Mg3ScTe4 (Cmmm)

This crystal was modelled from Ca3YTe4 (Cmmm) by replacing Ca by Mg, then replacing Y by Sc.

How was it computed?
Structure relaxed by PBEsol in the program VASP. Also run on that structure: the hybrid HSE06 (VASP). Relaxed separately: the machine-learned potential PET-OMat-S and r2SCAN (VASP).

Computing times, on virtual CPUs of a shared AMD EPYC server
Method | k-points | One run
PBEsol (VASP) | 6×6×9 | 1.8 min on 2 CPUs
r2SCAN (VASP) | 6×6×9 | 76 s on 8 CPUs
OFR2 (VASP) | 6×6×9 | 6 min on 1 CPU
HSE06 (VASP) | 6×6×8 | 16 min on 16 CPUs
PET-OMat-S | n/a | under 1 s on 1 CPU
One run is the wall time to compute the 8-atom cell from scratch, at fixed geometry with those k-points, plus any analysis of its bands, orbitals and charges, which differs between methods. HSE06 (VASP) takes its exact exchange from every second k-point along each axis.

HSE06 tends to make a metal's bands too wide and its moments too large, so a GGA is often nearer to measurement. The density of states is a broadened average over interpolated bands, and can be 20% or more from the value at the Fermi level itself.

What does the calculation predict?
Property | PBEsol | HSE06 | PET-OMat-S | r2SCAN
Formation energy (eV/atom) | −0.879 | n/a | −0.874 | −1.025
Volume per atom (Å³) | 25.73 | n/a | 26.74 | 26.41
Bulk modulus (GPa) | n/a | n/a | 46 | n/a
Density of states at E_F (states/eV per atom) | 0.52 | 0.32 | n/a | 0.53

It has no band gap in PBEsol, and the states at the Fermi level are mainly Sc d. It has none in HSE06 either.

What is known of its stability?
At 0 K, PET-OMat-S finds no imaginary vibration in a supercell of 16 atoms.

Where are the atoms?
The crystal is orthorhombic, Cmmm (No. 65), with a = 8.458 Å, b = 11.845 Å, c = 4.109 Å. Its sites are Mg 2a (0, 0, 0), 4f (1/4, 1/4, 1/2); Sc 2b (0, 1/2, 0); Te 4h (0.250, 0, 1/2), 4i (0, 0.2504, 0).